Crystal record: PrNi4Bi12 (Im-3)

The starting structure is that of SmOs4Sb12 (Im-3), with Sm replaced by Pr, Os replaced by Ni, and Sb replaced by Bi.

VASP relaxed the atoms and the lattice in PBE, with PBE PAW potentials (Ni_pv, Pr_3, Bi), a 520 eV cutoff, Gaussian smearing of 0.1 eV and 4×4×4 k-points along the computed cell's own vectors. The spins are collinear and spin–orbit coupling is left out, so no moment has an orbital part. An atom's moment is the part within a sphere round it, so the atoms' moments needn't add up to the cell's.

Computing times, on virtual CPUs of a shared server
Method | k-points | Work | Runs | Total CPU time
PBE (VASP) | 4×4×4 | 1 cell of 17 atoms, relaxed | 4 | 89 min
A total includes any relaxation, mostly from another method's geometry, and further runs for band edges, spin states, other properties or references, whose cells and meshes can differ.

The 4f electrons of Pr are frozen in the core, as in Pr³⁺, so no computed moment includes theirs. By Hund's rules the free ion has 3.2 μB, from spin and orbit together, and a crystal's field can lower that. The PBE formation energy is against the pure elements, each relaxed by the same method, and has no fitted corrections. In a test on known compounds, such values lay typically 0.05 eV per atom from measured enthalpies, and over 0.18 in one case of ten. It doesn't show whether the crystal is stable against other compounds.

The crystal is cubic, Im-3 (No. 204), with a = 9.738 Å. These and the sites are of the conventional cell, and the computed one has 17 atoms.

Element | Site | Position | Spin moment in PBE, without the 4f electrons of Pr (μB)
Ni | 8c | 1/4, 1/4, 1/4 | 0.00
Pr | 2a | 0, 0, 0 | 0.00
Bi | 24g | 0, 0.3289, 0.1644 | 0.00

Net spin moment of the 17-atom cell, without the 4f electrons of Pr: PBE gives 0.00 μB
Formation energy: PBE gives −0.106 eV/atom
Volume: PBE gives 27.16 Å³ per atom

In PBE the state given has no atom with a moment of 0.1 μB or more, and no gap or one of under 0.1 eV. Its spins started with sizes of 1.5 μB on Ni. The crystal was first relaxed from a start with parallel spins, and two other patterns of signs were then tried at that geometry. Both ended with much the same moments as the first. An order that wasn't tried may lie lower. The relaxation kept the symmetry of the atoms and their starting spins. Any distortions of under 0.02 Å were then averaged out.